Tetragonal MgRuAgIn from first principles

MgRuAgIn was derived from MgIrAgIn (F-43m) by rearranging the Ag and Ir atoms into a pattern of space group P-42m, then replacing Ir by Ru.

How was it computed?
Structure relaxed by r2SCAN in the program VASP. Relaxed separately: PBEsol (GPAW) and the machine-learned potential MACE-MPA-0.

Computing times, on virtual CPUs of a shared Intel Xeon server
Method | k-points | One run
r2SCAN (VASP) | 5×5×5 | not given
r2SCAN (GPAW) | 5×5×5 | 16 min on 8 CPUs
PBEsol (GPAW) | 5×5×5 | 2.2 min on 8 CPUs
SCAN+rVV10 (VASP) | 5×5×5 | not given
MACE-MPA-0 | n/a | under 1 s on 1 CPU
PBEsol+DMFT (w2dynamics) | 6×6×6 | not given
One run is the wall time to compute the 16-atom cell from scratch, at fixed geometry with those k-points, plus any analysis of its bands, orbitals and charges, which differs between methods. DMFT's k-points and times are for primitive cells, which can have fewer atoms, and one run covers its bands and all the iterations of its loop.

The density of states is a broadened average over interpolated bands, and can be 20% or more from the value at the Fermi level itself.

Where are the atoms?
The crystal is tetragonal (P-42m). Its primitive cell in POSCAR format:
MgRuAgIn
1.0
0 0 6.5484
6.5484 0 0
0 6.3206 0
Mg Ag Ru In
4 4 4 4
Direct
0.9998 0.9998 0.0113
0.9998 0.5002 0.4887
0.5002 0.9998 0.4887
0.5002 0.5002 0.0113
0.25 0.25 0.25
0.25 0.75 0.75
0.75 0.25 0.75
0.75 0.75 0.75
0.75 0.75 0.25
0.75 0.25 0.25
0.25 0.75 0.25
0.25 0.25 0.75
0.5012 0.5012 0.4871
0.5012 0.9988 0.0129
0.9988 0.5012 0.0129
0.9988 0.9988 0.4871

What is known of its stability?
At 0 K, MACE-MPA-0 finds no imaginary vibration at the zone centre.

What does the calculation predict?
Property | Method and value
Formation energy (eV/atom) | r2SCAN gives −0.087, PBEsol gives −0.067, MACE-MPA-0 gives −0.065
Volume per atom (Å³) | r2SCAN gives 16.94, PBEsol gives 16.63, MACE-MPA-0 gives 17.35
Bulk modulus (GPa) | MACE-MPA-0 gives 102
Density of states within 0.4 eV of E_F (states/eV per atom) | r2SCAN gives 0.39, PBEsol gives 0.44

It has no band gap in r2SCAN, and the states at the Fermi level are mainly Ru d. Dynamical mean-field theory (PBEsol+DMFT in w2dynamics; U = 4.7 eV and J = 0.62 eV on Ru d) describes the paramagnet at 600 K. Such results depend on U and J. The paramagnet is a Fermi liquid. It has a mass enhancement of 1.2 and no large unscreened d moment.